Relaxed structures: CsK3Cl4

A uniaxial stress strained CsK3Cl4 along [11-20]. Positive strain is tensile. Indices refer to the conventional cell of the ordered crystal (R-3m). The atoms and the rest of the lattice relaxed, so that the only stress is the imposed one.

CsK3Cl4 (R-3m), relaxed in PBE (VASP):
{"group": "R-3m", "cell": {"a": 4.623, "c": 45.618}, "sites": [["Cl", "6c", 0, 0, 0.1272], ["Cl", "6c", 0, 0, 0.3817], ["Cs", "3a", 0, 0, 0], ["K", "3b", 0, 0, 0.5], ["K", "6c", 0, 0, 0.2456]]}

CsK3Cl4 (R-3m), -0.8% uniaxial strain along [11-20], relaxed in PBE (VASP):
{"group": "C2/m", "cell": {"a": 8.022, "b": 4.586, "c": 15.492, "beta": 100.13}, "sites": [["Cl", "4i", 0.1188, 0.5, 0.855], ["Cl", "4i", 0.127, 0, 0.3816], ["Cs", "2a", 0, 0, 0], ["K", "2d", 0, 0.5, 0.5], ["K", "4i", 0.246, 0, 0.7368]]}

CsK3Cl4 (R-3m), -1.6% uniaxial strain along [11-20], relaxed in PBE (VASP):
{"group": "C2/m", "cell": {"a": 8.038, "b": 4.549, "c": 15.545, "beta": 100.31}, "sites": [["Cl", "4i", 0.1192, 0.5, 0.855], ["Cl", "4i", 0.1268, 0, 0.3816], ["Cs", "2a", 0, 0, 0], ["K", "2d", 0, 0.5, 0.5], ["K", "4i", 0.2464, 0, 0.7368]]}

CsK3Cl4 (R-3m), -2.4% uniaxial strain along [11-20], relaxed in PBE (VASP):
{"group": "C2/m", "cell": {"a": 8.053, "b": 4.512, "c": 15.6, "beta": 100.5}, "sites": [["Cl", "4i", 0.1196, 0.5, 0.8551], ["Cl", "4i", 0.1266, 0, 0.3816], ["Cs", "2a", 0, 0, 0], ["K", "2d", 0, 0.5, 0.5], ["K", "4i", 0.2468, 0, 0.7369]]}

CsK3Cl4 (R-3m), -2.4% uniaxial strain along [11-20], other dimensions held, relaxed in PBE (VASP):
{"group": "C2/m", "cell": {"a": 8.007, "b": 4.512, "c": 15.439, "beta": 99.96}, "sites": [["Cl", "4i", 0.1195, 0.5, 0.8547], ["Cl", "4i", 0.1267, 0, 0.3817], ["Cs", "2a", 0, 0, 0], ["K", "2d", 0, 0.5, 0.5], ["K", "4i", 0.2466, 0, 0.7366]]}
